Relaxed structures: Rb2SnAs2

In Rb2SnAs2, a fraction x of the Sn atoms was replaced by Pb. Every composition used one cell of 10 atoms with 2 of these sites, and the atoms and the lattice relaxed.

Rb2SnAs2 (Ibam), relaxed in r2SCAN+rVV10 (VASP):
{"group": "Ibam", "cell": {"a": 7.435, "b": 14.029, "c": 6.909}, "sites": [["As", "8j", 0.1825, 0.104, 0.5], ["Rb", "8j", 0.1596, 0.3548, 0.5], ["Sn", "4a", 0, 0, 0.25]]}

Rb2SnAs2 (Ibam), relaxed in optB88-vdW (CP2K):
{"group": "Ibam", "cell": {"a": 7.502, "b": 14.065, "c": 7.091}, "sites": [["As", "8j", 0.1828, 0.1061, 0.5], ["Rb", "8j", 0.1563, 0.3555, 0.5], ["Sn", "4a", 0, 0, 0.25]]}

Rb4SnPbAs4 (I222), relaxed in PBEsol (our DFT code):
{"group": "I222", "cell": {"a": 7.045, "b": 7.43, "c": 13.993}, "sites": [["As", "8k", 0.2412, 0.1844, 0.1063], ["Pb", "2b", 0, 0.5, 0.5], ["Rb", "8k", 0.2488, 0.3389, 0.8561], ["Sn", "2a", 0, 0, 0]]}

Rb4SnPbAs4 (I222), relaxed in r2SCAN (our DFT code):
{"group": "I222", "cell": {"a": 7.082, "b": 7.516, "c": 14.164}, "sites": [["As", "8k", 0.241, 0.1831, 0.1046], ["Pb", "2b", 0, 0.5, 0.5], ["Rb", "8k", 0.25, 0.3388, 0.8554], ["Sn", "2a", 0, 0, 0]]}

Rb4SnPbAs4 (I222), relaxed in r2SCAN+rVV10 (VASP):
{"group": "I222", "cell": {"a": 7.029, "b": 7.449, "c": 14.074}, "sites": [["As", "8k", 0.2405, 0.1853, 0.1058], ["Pb", "2b", 0, 0.5, 0.5], ["Rb", "8k", 0.249, 0.1607, 0.3554], ["Sn", "2a", 0, 0, 0]]}

Rb4SnPbAs4 (I222), relaxed in optB88-vdW (CP2K):
{"group": "I222", "cell": {"a": 7.192, "b": 7.525, "c": 14.104}, "sites": [["As", "8k", 0.2419, 0.1853, 0.1077], ["Pb", "2b", 0, 0.5, 0.5], ["Rb", "8k", 0.2495, 0.3433, 0.8561], ["Sn", "2a", 0, 0, 0]]}

Rb2PbAs2 (Ibam), relaxed in PBEsol (our DFT code):
{"group": "Ibam", "cell": {"a": 7.465, "b": 14.021, "c": 7.143}, "sites": [["As", "8j", 0.1878, 0.1077, 0.5], ["Pb", "4a", 0, 0, 0.25], ["Rb", "8j", 0.1615, 0.3566, 0.5]]}

Rb2PbAs2 (Ibam), relaxed in r2SCAN (our DFT code):
{"group": "Ibam", "cell": {"a": 7.544, "b": 14.205, "c": 7.185}, "sites": [["As", "8j", 0.1865, 0.1061, 0.5], ["Pb", "4a", 0, 0, 0.25], ["Rb", "8j", 0.1623, 0.3561, 0.5]]}

Rb2PbAs2 (Ibam), relaxed in optB88-vdW (CP2K):
{"group": "Ibam", "cell": {"a": 7.564, "b": 14.135, "c": 7.277}, "sites": [["As", "8j", 0.1887, 0.109, 0.5], ["Pb", "4a", 0, 0, 0.25], ["Rb", "8j", 0.1573, 0.3566, 0.5]]}
